Relaxed structures: Ag2CdGeSe3Te

In Ag2CdGeSe3Te, every Ag atom was replaced by Li, Na or Au. Each began in the structure of Ag2CdGeSe3Te, and the atoms and the lattice relaxed within its symmetry.

Ag2CdGeSe3Te (Cm), relaxed in PBEsol (GPAW):
{"group": "Cm", "cell": {"a": 8.524, "b": 8.375, "c": 7.336, "beta": 124.66}, "sites": [["Ag", "4b", 0.4941, 0.2663, 0.0001], ["Cd", "2a", 0.0122, 0.5, 0.5198], ["Ge", "2a", 0.0214, 0, 0.5177], ["Se", "2a", 0.1321, 0, 0.2814], ["Se", "4b", 0.1285, 0.2302, 0.7586], ["Te", "2a", 0.151, 0.5, 0.253]]}

Li2CdGeSe3Te (Cm), relaxed in PBEsol (GPAW):
{"group": "Cm", "cell": {"a": 8.397, "b": 8.228, "c": 7.181, "beta": 124.51}, "sites": [["Cd", "2a", 0.0115, 0.5, 0.5211], ["Ge", "2a", 0.0202, 0, 0.5182], ["Li", "4b", 0.4927, 0.2725, 0.9958], ["Se", "2a", 0.1294, 0, 0.2777], ["Se", "4b", 0.1333, 0.228, 0.7679], ["Te", "2a", 0.1487, 0.5, 0.2447]]}

Li2CdGeSe3Te (Cm), relaxed in SOGGA (VASP):
{"group": "Cm", "cell": {"a": 8.377, "b": 8.204, "c": 7.114, "beta": 124.66}, "sites": [["Cd", "2a", 0.0127, 0.5, 0.5217], ["Ge", "2a", 0.021, 0, 0.5183], ["Li", "4b", 0.4913, 0.2731, 0.9953], ["Se", "2a", 0.1291, 0, 0.276], ["Se", "4b", 0.1339, 0.2272, 0.7706], ["Te", "2a", 0.1485, 0.5, 0.2411]]}

Na2CdGeSe3Te (Cm), relaxed in PBEsol (GPAW):
{"group": "Cm", "cell": {"a": 8.16, "b": 8.162, "c": 7.017, "beta": 109.63}, "sites": [["Cd", "2a", 0.4703, 0, 0.4893], ["Ge", "2a", 0.456, 0.5, 0.4873], ["Na", "4b", 0.0663, 0.2365, 0.9611], ["Se", "2a", 0.3033, 0.5, 0.7214], ["Se", "4b", 0.4025, 0.2702, 0.2686], ["Te", "2a", 0.271, 0, 0.7533]]}

Na2CdGeSe3Te (Cm), relaxed in SOGGA (VASP):
{"group": "Cm", "cell": {"a": 8.137, "b": 8.14, "c": 6.98, "beta": 109.38}, "sites": [["Cd", "2a", 0.4702, 0, 0.4889], ["Ge", "2a", 0.4551, 0.5, 0.488], ["Na", "4b", 0.0674, 0.2383, 0.9594], ["Se", "2a", 0.3028, 0.5, 0.7235], ["Se", "4b", 0.4027, 0.2711, 0.2686], ["Te", "2a", 0.2698, 0, 0.7546]]}

Au2CdGeSe3Te (Cm), unstable to distortion according to a learned potential, relaxed in PBEsol (GPAW):
{"group": "Cm", "cell": {"a": 8.567, "b": 8.454, "c": 7.172, "beta": 125.03}, "sites": [["Au", "4b", 0.4719, 0.2667, 0.0109], ["Cd", "2a", 0.0388, 0.5, 0.5223], ["Ge", "2a", 0.0335, 0, 0.5146], ["Se", "2a", 0.1497, 0, 0.2773], ["Se", "4b", 0.1181, 0.231, 0.7593], ["Te", "2a", 0.1598, 0.5, 0.2344]]}

Au2CdGeSe3Te (Cm), unstable to distortion according to a learned potential, relaxed in SOGGA (VASP):
{"group": "Cm", "cell": {"a": 8.565, "b": 8.406, "c": 7.069, "beta": 125.53}, "sites": [["Au", "4b", 0.4634, 0.2736, 0.0136], ["Cd", "2a", 0.0564, 0.5, 0.5278], ["Ge", "2a", 0.0344, 0, 0.5114], ["Se", "2a", 0.1585, 0, 0.2823], ["Se", "4b", 0.1131, 0.2299, 0.7605], ["Te", "2a", 0.1596, 0.5, 0.2194]]}

Na2CdGeSe3Te (Cm), held on the lattice of Ag2CdGeSe3Te, relaxed in r2SCAN (VASP):
{"group": "Cm", "cell": {"a": 8.58, "b": 8.426, "c": 7.441, "beta": 124.31}, "sites": [["Cd", "2a", 0.0288, 0.5, 0.5175], ["Ge", "2a", 0.0282, 0, 0.5202], ["Na", "4b", 0.4807, 0.2806, 0.9999], ["Se", "2a", 0.1555, 0, 0.315], ["Se", "4b", 0.1098, 0.2258, 0.7413], ["Te", "2a", 0.1684, 0.5, 0.2541]]}

Na2CdGeSe3Te (Cm), held on the lattice of Ag2CdGeSe3Te, relaxed in PBEsol (GPAW):
{"group": "Cm", "cell": {"a": 8.524, "b": 8.376, "c": 7.336, "beta": 124.66}, "sites": [["Cd", "2a", 0.0443, 0.5, 0.5149], ["Ge", "2a", 0.0358, 0, 0.5227], ["Na", "4b", 0.4706, 0.2846, 0.005], ["Se", "2a", 0.1714, 0, 0.3227], ["Se", "4b", 0.0983, 0.23, 0.7389], ["Te", "2a", 0.1725, 0.5, 0.241]]}

Na2CdGeSe3Te (Cm), held on the lattice of Ag2CdGeSe3Te, relaxed in SOGGA (VASP):
{"group": "Cm", "cell": {"a": 8.51, "b": 8.348, "c": 7.287, "beta": 124.68}, "sites": [["Cd", "2a", 0.0514, 0.5, 0.5138], ["Ge", "2a", 0.04, 0, 0.524], ["Na", "4b", 0.4652, 0.2856, 0.0083], ["Se", "2a", 0.1772, 0, 0.3258], ["Se", "4b", 0.0932, 0.23, 0.7376], ["Te", "2a", 0.1765, 0.5, 0.2337]]}
